Monoclinic Ta3Al2Si4 from first principles

This crystal was modelled from Mo3Al2Si4 (C2) by replacing Mo by Ta.

We optimised the atoms and lattice with plane-wave r2SCAN in our DFT code, keeping the symmetry. For comparison we relaxed it with PBEsol (our DFT code).

Computing times, on virtual CPUs of a shared AMD EPYC server
Method | k-points | One run
r2SCAN (our DFT code) | 8×8×5 | 85 s on 1 CPU
PBEsol (our DFT code) | 8×8×5 | 57 s on 1 CPU
revTPSS (VASP) | 8×8×5 | not given
TM (VASP) | 8×8×5 | not given
HSE06 (our DFT code) | 8×8×5 | 1.7 min on 4 CPUs
One run is the wall time to compute the 9-atom cell from scratch, at fixed geometry with those k-points, plus any analysis of its bands, orbitals and charges, which differs between methods.

The resistivity is only the part that phonons cause in a perfect, ordered crystal, by the Boltzmann equation with harmonic phonons and no thermal expansion. In tests, half of 74 compounds measured 1.1 to 2 times r2SCAN's value, or 1.2 to 2.1 times PBEsol's, in part from their defects. A quarter measured more, carbides often several times as much, and a few about a third less than was computed. Spin-orbit coupling is left out, and can matter with Ta: in tests with Ta, W, Re, Ir and Pt, leaving it out put the resistivity 4 to 36% low. The mean over directions is the inverse of the mean conductivity, and is near a polycrystal's value.

The crystal is monoclinic (C2). Its primitive cell in JSON:
{"lattice_angstrom": [[2.4135, -4.1933, 0.0008], [2.4135, 4.1933, 0.0008], [-0.0199, 0.0, 6.6888]], "species": ["Al", "Al", "Si", "Si", "Si", "Si", "Ta", "Ta", "Ta"], "fractional": [[0.8422, 0.6661, 0.3379], [0.3339, 0.1578, 0.6621], [0.6505, 0.3495, 0.0], [0.3348, 0.6652, 0.0], [0.6558, 0.8096, 0.6663], [0.1904, 0.3442, 0.3337], [0.9863, 0.0137, 0.0], [0.5284, 0.0076, 0.3253], [0.9924, 0.4716, 0.6747]]}

Method | Formation energy (eV/atom) | Volume per atom (Å³) | Resistivity from phonons at 300 K (mean over directions), in μΩ cm | Bulk modulus (GPa)
r2SCAN | −0.408 | 15.04 | 12.4 | n/a
PBEsol | −0.475 | 14.92 | 12.6 | 177

It has no band gap in r2SCAN, and the states at the Fermi level are mainly Ta d. It has none in HSE06 either.

At 0 K, r2SCAN finds no imaginary vibration in a supercell of 162 atoms.